Relaxed structures: Pt4Ni2Ge2Si

Biaxial strain was applied to Pt4Ni2Ge2Si in the (001) plane. Positive strain is tensile. Indices refer to the conventional cell of the ordered crystal (Amm2). On the hexagonal axes of the simpler crystal in which Ni and Pt aren't told apart, (001) is of the type {11-20}. The atoms and the rest of the lattice relaxed, so that the only stress is the imposed one.

Pt4Ni2Ge2Si (Amm2), -1% biaxial strain in the (001) plane, relaxed in PBEsol (VASP):
{"group": "Amm2", "cell": {"a": 3.475, "b": 10.982, "c": 6.518}, "sites": [["Ge", "4d", 0, 0.1551, 0.5048], ["Ni", "2a", 0, 0, 0.7511], ["Ni", "2b", 0.5, 0, 0.3893], ["Pt", "4d", 0, 0.1319, 0.135], ["Pt", "4e", 0.5, 0.1804, 0.7888], ["Si", "2b", 0.5, 0, 0.0024]]}

Pt4Ni2Ge2Si (Amm2), -2% biaxial strain in the (001) plane, relaxed in PBEsol (VASP):
{"group": "Amm2", "cell": {"a": 3.44, "b": 10.871, "c": 6.596}, "sites": [["Ge", "4d", 0, 0.155, 0.5035], ["Ni", "2a", 0, 0, 0.7479], ["Ni", "2b", 0.5, 0, 0.3901], ["Pt", "4d", 0, 0.1319, 0.1359], ["Pt", "4e", 0.5, 0.1814, 0.7914], ["Si", "2b", 0.5, 0, 0.0004]]}

Pt4Ni2Ge2Si (Amm2), -3% biaxial strain in the (001) plane, relaxed in PBEsol (VASP):
{"group": "Amm2", "cell": {"a": 3.404, "b": 10.76, "c": 6.686}, "sites": [["Ge", "4d", 0, 0.1552, 0.502], ["Ni", "2a", 0, 0, 0.7431], ["Ni", "2b", 0.5, 0, 0.391], ["Pt", "4d", 0, 0.1319, 0.137], ["Pt", "4e", 0.5, 0.1825, 0.7949], ["Si", "2b", 0.5, 0, 0.998]]}

Pt4Ni2Ge2Si (Amm2), -3% biaxial strain in the (001) plane, other dimensions held, relaxed in PBEsol (VASP):
{"group": "Amm2", "cell": {"a": 3.404, "b": 10.76, "c": 6.447}, "sites": [["Ge", "4d", 0, 0.1544, 0.5037], ["Ni", "2a", 0, 0, 0.749], ["Ni", "2b", 0.5, 0, 0.3919], ["Pt", "4d", 0, 0.1316, 0.1343], ["Pt", "4e", 0.5, 0.1836, 0.7917], ["Si", "2b", 0.5, 0, 0.9996]]}
